Crystal record: HfVNi2Ge2 (Pmm2)

This crystal was modelled from VNiGe (Pnma) by relaxing it anew from a structure of space group P-6m2, then making a 1 + 1 superlattice of V and Hf (10-10) planes.

Method
VASP relaxed the cell in r2SCAN, with PBE PAW potentials (V_sv, Ni, Ge_d, Hf_pv), a 500 eV cutoff, Gaussian smearing of 0.1 eV. A copy was also relaxed with PBEsol (GPAW), the machine-learned potential PET-OMat-S and LDA (Quantum ESPRESSO).

Computing times, on virtual CPUs of a shared AMD EPYC server
Method | k-points | One run
r2SCAN (VASP) | 13×9×5 | not given
PBEsol (GPAW) | 13×9×5 | 3.1 min on 8 CPUs
LDA (Quantum ESPRESSO) | 13×9×5 | not given
LAK (VASP) | 13×9×5 | not given
OFR2 (VASP) | 13×9×5 | not given
RPA@PBEsol (VASP) | n/a | not given
PET-OMat-S | n/a | under 1 s on 1 CPU
PBEsol+DMFT (w2dynamics) | 12×8×6 | not given
One run is the wall time to compute the 6-atom cell from scratch, at fixed geometry with those k-points, plus any analysis of its bands, orbitals and charges, which differs between methods. The RPA's time for a cell covers about twenty starts of its program, on the primitive cell and several k-meshes, which count as one run. DMFT's k-points and times are for primitive cells, which can have fewer atoms, and one run covers its bands and all the iterations of its loop.

A machine-learned potential finds that this structure, once disturbed, distorts and gains at least 26 meV per atom. r2SCAN tends to overstate a metal's moments. Optical values are for the mean permittivity over polarisations, from direct transitions, broadened by 0.1 eV or more, and lack excitons, local fields and phonons. They have a k-mesh of their own (22×14×8), which can leave them a few per cent off. Free electrons have Gaussian fillings of 0.2 eV here, and an assumed damping of 0.1 eV. In tests on known metals, the reflectance of orange or red light was typically 5 points off, but up to 30 in coloured ones such as copper and gold. In tests on known crystals, the index and extinction at 193 nm were typically 0.1 off, and at times 0.6. The spins were started parallel, and another order may lie lower.

Structure
The crystal is orthorhombic (Pmm2). Its primitive cell in extended XYZ format, in Å:
6
Lattice="0 -3.061 0 -4.0337 0 0 0 0 -6.9753" pbc="T T T"
Hf 0 0 -0.005
V -2.017 0 -3.455
Ni -2.017 -1.53 -5.808
Ni 0 -1.53 -2.341
Ge 0 -1.53 -4.595
Ge -2.017 -1.53 -1.234

Properties
Property | r2SCAN | PBEsol | PET-OMat-S | LDA
Formation energy (eV/atom) | −0.437 | −0.474 | −0.418 | n/a
Spin moment per atom (μB) | 0.32 | 0.04 | n/a | 0.00
Volume per atom (Å³) | 14.35 | 13.89 | 14.35 | 13.43
Reflectance at 589 nm (%) | 49.0 | 51.0 | n/a | n/a
Refractive index at 589 nm | 3.37 | 3.75 | n/a | n/a
Extinction coefficient at 193 nm | 2.21 | 2.29 | n/a | n/a

It has no band gap in r2SCAN, and the states at the Fermi level are mainly V d and Ni d. Dynamical mean-field theory (PBEsol+DMFT in w2dynamics; U = 8.5 eV and J = 0.93 eV on Ni d; U = 4.9 eV and J = 0.64 eV on V d) describes the paramagnet at 600 K. Such results depend on U and J. The paramagnet is a Fermi liquid. It has a mass enhancement of 1.6 and unscreened d moments of up to 1.0 μB.

Stability
At 0 K, PET-OMat-S finds it unstable, with imaginary vibration in a supercell of 48 atoms (down to 102i cm⁻¹). The RPA's numerical error is about 5 meV per atom in a crystal with a clear gap and 15 in one without, or at times three times that, so it doesn't resolve smaller differences. Its formation energies count from magnetic elements whose own energies can be 0.1 to 0.2 eV per atom off. In RPA@PBEsol (VASP), at the r2SCAN geometry and so with some strain energy, this crystal's formation energy from the elements is −0.427 eV/atom.